Relaxed structures: Al4NP2As

In Al4NP2As, one Al atom in 16 (site 2 of 4) was replaced by Ge or In. All runs used one cell of 32 atoms, in which the atoms and the lattice relaxed.

Al4NP2As (Pmm2), relaxed in BEEF-vdW (VASP):
{"group": "Pmm2", "cell": {"a": 3.752, "b": 3.759, "c": 10.376}, "sites": [["Al", "1a", 0, 0, 0.5174], ["Al", "1a", 0, 0, 0.9507], ["Al", "1d", 0.5, 0.5, 0.2433], ["Al", "1d", 0.5, 0.5, 0.7886], ["As", "1c", 0.5, 0, 0.0976], ["N", "1b", 0, 0.5, 0.8689], ["P", "1b", 0, 0.5, 0.3804], ["P", "1c", 0.5, 0, 0.6531]]}

Al4NP2As (Pmm2), relaxed in r2SCAN0 (VASP):
{"group": "Pmm2", "cell": {"a": 3.709, "b": 3.709, "c": 10.242}, "sites": [["Al", "1a", 0, 0, 0.0495], ["Al", "1a", 0, 0, 0.4824], ["Al", "1d", 0.5, 0.5, 0.2094], ["Al", "1d", 0.5, 0.5, 0.7585], ["As", "1b", 0, 0.5, 0.9036], ["N", "1c", 0.5, 0, 0.13], ["P", "1b", 0, 0.5, 0.3459], ["P", "1c", 0.5, 0, 0.6206]]}

Ge substituting for Al (site 2 of 4) in Al4NP2As (Pmm2), 1 in 16, relaxed in r2SCAN (VASP):
{"group": "Fmm2", "cell": {"a": 7.435, "b": 14.828, "c": 20.745}, "sites": [["Al", "4a", 0, 0, 0.0188], ["Al", "4a", 0, 0, 0.52], ["Al", "4a", 0, 0, 0.7501], ["Al", "8c", 0, 0.2495, 0.7446], ["Al", "8c", 0, 0.2497, 0.0201], ["Al", "16e", 0.249, 0.1246, 0.0995], ["Al", "16e", 0.249, 0.1248, 0.8836], ["As", "8b", 0.25, 0.25, 0.1728], ["As", "8d", 0.2467, 0, 0.6752], ["Ge", "4a", 0, 0, 0.2474], ["N", "8c", 0, 0.1239, 0.0599], ["N", "8c", 0, 0.1244, 0.5605], ["P", "8b", 0.25, 0.25, 0.4515], ["P", "8c", 0, 0.1261, 0.3146], ["P", "8c", 0, 0.1271, 0.8154], ["P", "8d", 0.2488, 0, 0.4509]]}

Ge substituting for Al (site 2 of 4) in Al4NP2As (Pmm2), 1 in 16, relaxed in PBEsol (VASP):
{"group": "Fmm2", "cell": {"a": 7.456, "b": 14.844, "c": 20.642}, "sites": [["Al", "4a", 0, 0, 0.4806], ["Al", "4a", 0, 0, 0.7492], ["Al", "4a", 0, 0, 0.9794], ["Al", "8c", 0, 0.2496, 0.756], ["Al", "8c", 0, 0.2497, 0.4785], ["Al", "16e", 0.2491, 0.1241, 0.4018], ["Al", "16e", 0.2495, 0.1251, 0.616], ["As", "8b", 0.25, 0.25, 0.3283], ["As", "8d", 0.2458, 0, 0.8249], ["Ge", "4a", 0, 0, 0.2529], ["N", "8c", 0, 0.1235, 0.4402], ["N", "8c", 0, 0.124, 0.9396], ["P", "8b", 0.25, 0.25, 0.0474], ["P", "8c", 0, 0.1261, 0.1855], ["P", "8c", 0, 0.1278, 0.6842], ["P", "8d", 0.2488, 0, 0.0486]]}

Ge substituting for Al (site 2 of 4) in Al4NP2As (Pmm2), 1 in 16, relaxed in BEEF-vdW (VASP):
{"group": "Fmm2", "cell": {"a": 7.494, "b": 14.945, "c": 20.957}, "sites": [["Al", "4a", 0, 0, 0.0183], ["Al", "4a", 0, 0, 0.5196], ["Al", "4a", 0, 0, 0.7506], ["Al", "8c", 0, 0.2494, 0.7454], ["Al", "8c", 0, 0.2497, 0.0193], ["Al", "16e", 0.249, 0.1248, 0.8838], ["Al", "16e", 0.2491, 0.125, 0.0995], ["As", "8b", 0.25, 0.25, 0.1734], ["As", "8d", 0.2449, 0, 0.6748], ["Ge", "4a", 0, 0, 0.2476], ["N", "8c", 0, 0.124, 0.0595], ["N", "8c", 0, 0.1248, 0.56], ["P", "8b", 0.25, 0.25, 0.4511], ["P", "8c", 0, 0.1265, 0.3153], ["P", "8c", 0, 0.1269, 0.8158], ["P", "8d", 0.2488, 0, 0.4508]]}

Ge substituting for Al (site 2 of 4) in Al4NP2As (Pmm2), 1 in 16, relaxed in HSE06 (VASP):
{"group": "Fmm2", "cell": {"a": 7.425, "b": 14.828, "c": 20.718}, "sites": [["Al", "4a", 0, 0, 0.2298], ["Al", "4a", 0, 0, 0.7311], ["Al", "4a", 0, 0, 0.9996], ["Al", "8c", 0, 0.2494, 0.0057], ["Al", "8c", 0, 0.2497, 0.7294], ["Al", "16e", 0.2489, 0.1244, 0.6507], ["Al", "16e", 0.2491, 0.125, 0.8663], ["As", "8b", 0.25, 0.25, 0.0776], ["As", "8d", 0.247, 0, 0.0746], ["Ge", "4a", 0, 0, 0.5025], ["N", "8c", 0, 0.1238, 0.69], ["N", "8c", 0, 0.124, 0.1894], ["P", "8b", 0.25, 0.25, 0.2983], ["P", "8c", 0, 0.126, 0.4358], ["P", "8c", 0, 0.1273, 0.9346], ["P", "8d", 0.2489, 0, 0.2991]]}

In substituting for Al (site 2 of 4) in Al4NP2As (Pmm2), 1 in 16, relaxed in r2SCAN (VASP):
{"group": "Fmm2", "cell": {"a": 7.493, "b": 14.982, "c": 20.645}, "sites": [["Al", "4a", 0, 0, 0.0051], ["Al", "4a", 0, 0, 0.2293], ["Al", "4a", 0, 0, 0.7295], ["Al", "8c", 0, 0.2476, 0.0036], ["Al", "8c", 0, 0.2496, 0.2304], ["Al", "16e", 0.2477, 0.1254, 0.8651], ["Al", "16e", 0.2495, 0.1269, 0.151], ["As", "8b", 0.25, 0.25, 0.0759], ["As", "8d", 0.2388, 0, 0.0816], ["In", "4a", 0, 0, 0.5037], ["N", "8c", 0, 0.1259, 0.6905], ["N", "8c", 0, 0.1269, 0.1911], ["P", "8b", 0.25, 0.25, 0.2974], ["P", "8c", 0, 0.123, 0.9352], ["P", "8c", 0, 0.1328, 0.431], ["P", "8d", 0.2498, 0, 0.2975]]}

In substituting for Al (site 2 of 4) in Al4NP2As (Pmm2), 1 in 16, relaxed in PBEsol (VASP):
{"group": "Fmm2", "cell": {"a": 7.515, "b": 15.015, "c": 20.484}, "sites": [["Al", "4a", 0, 0, 0.0054], ["Al", "4a", 0, 0, 0.2274], ["Al", "4a", 0, 0, 0.728], ["Al", "8c", 0, 0.2476, 0.0039], ["Al", "8c", 0, 0.2497, 0.2292], ["Al", "16e", 0.2478, 0.1251, 0.8645], ["Al", "16e", 0.2496, 0.1271, 0.1527], ["As", "8b", 0.25, 0.25, 0.0767], ["As", "8d", 0.2391, 0, 0.0825], ["In", "4a", 0, 0, 0.504], ["N", "8c", 0, 0.1259, 0.6908], ["N", "8c", 0, 0.1269, 0.1912], ["P", "8b", 0.25, 0.25, 0.2967], ["P", "8c", 0, 0.1229, 0.9349], ["P", "8c", 0, 0.1325, 0.4309], ["P", "8d", 0.2495, 0, 0.2963]]}

In substituting for Al (site 2 of 4) in Al4NP2As (Pmm2), 1 in 16, relaxed in BEEF-vdW (VASP):
{"group": "Fmm2", "cell": {"a": 7.551, "b": 15.094, "c": 20.849}, "sites": [["Al", "4a", 0, 0, 0.4802], ["Al", "4a", 0, 0, 0.7542], ["Al", "4a", 0, 0, 0.98], ["Al", "8c", 0, 0.2475, 0.7529], ["Al", "8c", 0, 0.2496, 0.9812], ["Al", "16e", 0.2478, 0.1254, 0.615], ["Al", "16e", 0.2495, 0.1271, 0.901], ["As", "8b", 0.25, 0.25, 0.3255], ["As", "8d", 0.2379, 0, 0.8315], ["In", "4a", 0, 0, 0.2533], ["N", "8c", 0, 0.1259, 0.441], ["N", "8c", 0, 0.1271, 0.9415], ["P", "8b", 0.25, 0.25, 0.0477], ["P", "8c", 0, 0.123, 0.6847], ["P", "8c", 0, 0.1331, 0.1804], ["P", "8d", 0.2498, 0, 0.0478]]}

In substituting for Al (site 2 of 4) in Al4NP2As (Pmm2), 1 in 16, relaxed in r2SCAN0 (VASP):
{"group": "Fmm2", "cell": {"a": 7.45, "b": 14.916, "c": 20.565}, "sites": [["Al", "4a", 0, 0, 0.0053], ["Al", "4a", 0, 0, 0.229], ["Al", "4a", 0, 0, 0.7292], ["Al", "8c", 0, 0.2477, 0.0039], ["Al", "8c", 0, 0.2496, 0.2301], ["Al", "16e", 0.2477, 0.1254, 0.8651], ["Al", "16e", 0.2495, 0.1268, 0.151], ["As", "8b", 0.25, 0.25, 0.0762], ["As", "8d", 0.2391, 0, 0.0816], ["In", "4a", 0, 0, 0.5039], ["N", "8c", 0, 0.1259, 0.6904], ["N", "8c", 0, 0.1268, 0.1909], ["P", "8b", 0.25, 0.25, 0.2973], ["P", "8c", 0, 0.123, 0.9353], ["P", "8c", 0, 0.1325, 0.4312], ["P", "8d", 0.2498, 0, 0.2974]]}

In substituting for Al (site 2 of 4) in Al4NP2As (Pmm2), 1 in 16, relaxed in HSE06 (VASP):
{"group": "Fmm2", "cell": {"a": 7.491, "b": 14.982, "c": 20.595}, "sites": [["Al", "4a", 0, 0, 0.4791], ["Al", "4a", 0, 0, 0.7552], ["Al", "4a", 0, 0, 0.9788], ["Al", "8c", 0, 0.2476, 0.7537], ["Al", "8c", 0, 0.2497, 0.98], ["Al", "16e", 0.2478, 0.1253, 0.6149], ["Al", "16e", 0.2495, 0.1269, 0.9014], ["As", "8b", 0.25, 0.25, 0.3262], ["As", "8d", 0.239, 0, 0.8318], ["In", "4a", 0, 0, 0.2539], ["N", "8c", 0, 0.1259, 0.4405], ["N", "8c", 0, 0.1269, 0.9411], ["P", "8b", 0.25, 0.25, 0.0472], ["P", "8c", 0, 0.123, 0.6851], ["P", "8c", 0, 0.1326, 0.181], ["P", "8d", 0.2498, 0, 0.0472]]}
